Hexagonal V2WN3 from first principles

V2WN3 was modelled from WN (P-6m2) by replacing 66.7% of the W by V in an ordered pattern.

How was it computed?
We optimised the atoms and lattice with plane-wave r2SCAN in VASP, keeping the symmetry. For comparison we relaxed it with the machine-learned potential PET-OMAD-S and LAK (VASP).

Computing times, on virtual CPUs of a shared server
Method | k-points | One run
r2SCAN (VASP) | 7×7×6 | not given
r2SCAN (GPAW) | 7×7×6 | 37 min on 8 CPUs
LAK (VASP) | 7×7×6 | not given
PET-OMAD-S | n/a | under 1 s on 1 CPU
One run is the wall time to compute the 12-atom cell from scratch, at fixed geometry with those k-points, plus any analysis of its bands, orbitals and charges, which differs between methods.

The density of states is a broadened average over interpolated bands, and can be 20% or more from the value at the Fermi level itself. The orbitals' densities at the program's own Fermi level add up to more than the r2SCAN density of states. Two such values in three are over 10% too low, and some by half.

Where are the atoms?
The crystal is hexagonal (P-62c). Its primitive cell in POSCAR format:
V2WN3
1.0
0 4.8281 0
-4.1812 -2.414 0
0 0 5.4194
N V W
6 4 2
Direct
0.0032 0.6667 0
0.0032 0.6667 0.5
0.3333 0.3365 0
0.3333 0.3365 0.5
0.6635 0.9968 0
0.6635 0.9968 0.5
0 0 0.25
0.3333 0.6667 0.25
0.3333 0.6667 0.75
0.6667 0.3333 0.75
0 0 0.75
0.6667 0.3333 0.25

What does the calculation predict?
Formation energy (eV/atom): r2SCAN gives −1.076, PET-OMAD-S gives −1.146, LAK gives −0.962
Volume per atom (Å³): r2SCAN gives 9.12, PET-OMAD-S gives 8.96, LAK gives 9.33
Bulk modulus (GPa): PET-OMAD-S gives 335
Density of states within 0.4 eV of E_F (states/eV per atom): r2SCAN gives 0.36, LAK gives 0.38

It has no band gap in r2SCAN, and the states at the Fermi level are mainly V d.

What is known of its stability?
At 0 K, PET-OMAD-S finds no imaginary vibration at the zone centre.